Relaxed structures: Ag5InF8

In Ag5InF8, every In atom was replaced by Al, Sc or Bi. Each began in the structure of Ag5InF8, and the atoms and the lattice relaxed within its symmetry.

Ag5InF8 (C2/m), relaxed in PBEsol:
{"group": "C2/m", "cell": {"a": 9.687, "b": 7.383, "c": 7.076, "beta": 120.43}, "sites": [["Ag", "2a", 0, 0, 0], ["Ag", "4e", 0.25, 0.25, 0], ["Ag", "4i", 0.0971, 0.5, 0.4051], ["F", "4i", 0.2115, 0.5, 0.7915], ["F", "4i", 0.2391, 0, 0.754], ["F", "8j", 0.0464, 0.1924, 0.3219], ["In", "2c", 0, 0, 0.5]]}

Ag5AlF8 (C2/m), relaxed in r2SCAN:
{"group": "C2/m", "cell": {"a": 9.496, "b": 7.281, "c": 6.447, "beta": 112.02}, "sites": [["Ag", "2a", 0, 0, 0], ["Ag", "4e", 0.25, 0.25, 0], ["Ag", "4i", 0.1132, 0.5, 0.4102], ["Al", "2c", 0, 0, 0.5], ["F", "4i", 0.1634, 0.5, 0.8018], ["F", "4i", 0.1885, 0, 0.7147], ["F", "8j", 0.0558, 0.1729, 0.3414]]}

Ag5ScF8 (C2/m), relaxed in r2SCAN:
{"group": "C2/m", "cell": {"a": 9.652, "b": 7.453, "c": 7.175, "beta": 122.97}, "sites": [["Ag", "2a", 0, 0, 0], ["Ag", "4e", 0.25, 0.25, 0], ["Ag", "4i", 0.0995, 0.5, 0.3972], ["F", "4i", 0.2118, 0.5, 0.7859], ["F", "4i", 0.2386, 0, 0.7617], ["F", "8j", 0.0489, 0.1861, 0.338], ["Sc", "2c", 0, 0, 0.5]]}

Ag5BiF8 (C2/m), held on the lattice of Ag5InF8, relaxed in PBEsol:
{"group": "C2/m", "cell": {"a": 9.686, "b": 7.383, "c": 7.076, "beta": 120.43}, "sites": [["Ag", "2a", 0, 0, 0], ["Ag", "4e", 0.25, 0.25, 0], ["Ag", "4i", 0.1003, 0.5, 0.4087], ["Bi", "2c", 0, 0, 0.5], ["F", "4i", 0.2042, 0.5, 0.7858], ["F", "4i", 0.2443, 0.5, 0.22], ["F", "8j", 0.0546, 0.1994, 0.3057]]}

Ag5BiF8 (C2/m), held on the lattice of Ag5InF8, relaxed in r2SCAN:
{"group": "C2/m", "cell": {"a": 9.665, "b": 7.502, "c": 7.232, "beta": 123.33}, "sites": [["Ag", "2a", 0, 0, 0], ["Ag", "4e", 0.25, 0.25, 0], ["Ag", "4i", 0.105, 0.5, 0.4051], ["Bi", "2c", 0, 0, 0.5], ["F", "4i", 0.2024, 0.5, 0.7808], ["F", "4i", 0.2354, 0.5, 0.2035], ["F", "8j", 0.0577, 0.1954, 0.314]]}
